Cubic CaWF6 from first principles

The starting structure is Materials Project mp-1395540.

Method
VASP relaxed the cell in r2SCAN, with PBE PAW potentials (F, Ca_sv, W_sv), a 520 eV cutoff, Gaussian smearing of 0.1 eV. A copy was also relaxed with PBEsol (Quantum ESPRESSO) and the machine-learned potential PET-MAD-S 1.6.

Computing times, on virtual CPUs of a shared Intel Xeon server
Method | k-points | One run
r2SCAN (VASP) | 7×7×7 | not given
r2SCAN (GPAW) | 7×7×7 | 5.2 min on 8 CPUs
PBEsol (Quantum ESPRESSO) | 7×7×7 | not given
TM (VASP) | 7×7×7 | not given
PET-MAD-S 1.6 | n/a | under 1 s on 1 CPU
One run is the wall time to compute the 8-atom cell from scratch, at fixed geometry with those k-points, plus any analysis of its bands, orbitals and charges, which differs between methods.

The density of states is a broadened average over interpolated bands, and can be 20% or more from the value at the Fermi level itself.

Structure
The crystal is cubic (Fm-3m). Its primitive cell in POSCAR format:
CaWF6
1.0
2.9826 1.722 4.8706
-2.9826 1.722 4.8706
0 -3.444 4.8706
F Ca W
6 1 1
Direct
0.2664 0.2664 0.7336
0.7336 0.7336 0.2664
0.2664 0.7336 0.2664
0.7336 0.2664 0.7336
0.7336 0.2664 0.2664
0.2664 0.7336 0.7336
0 0 0
0.5 0.5 0.5

Stability
At 0 K, PET-MAD-S 1.6 finds no imaginary vibration in a supercell of 64 atoms.

Properties
Formation energy (eV/atom): r2SCAN gives −3.054, PBEsol gives −2.919, PET-MAD-S 1.6 gives −3.113
Volume per atom (Å³): r2SCAN gives 18.76, PBEsol gives 18.37, PET-MAD-S 1.6 gives 18.92
Bulk modulus (GPa): PET-MAD-S 1.6 gives 63
Density of states at E_F (states/eV per atom): r2SCAN gives 1.88, PBEsol gives 1.81

It has no band gap in r2SCAN, and the states at the Fermi level are mainly W d. The hybrid HSE06 in the program VASP has no result, as it failed a test of convergence.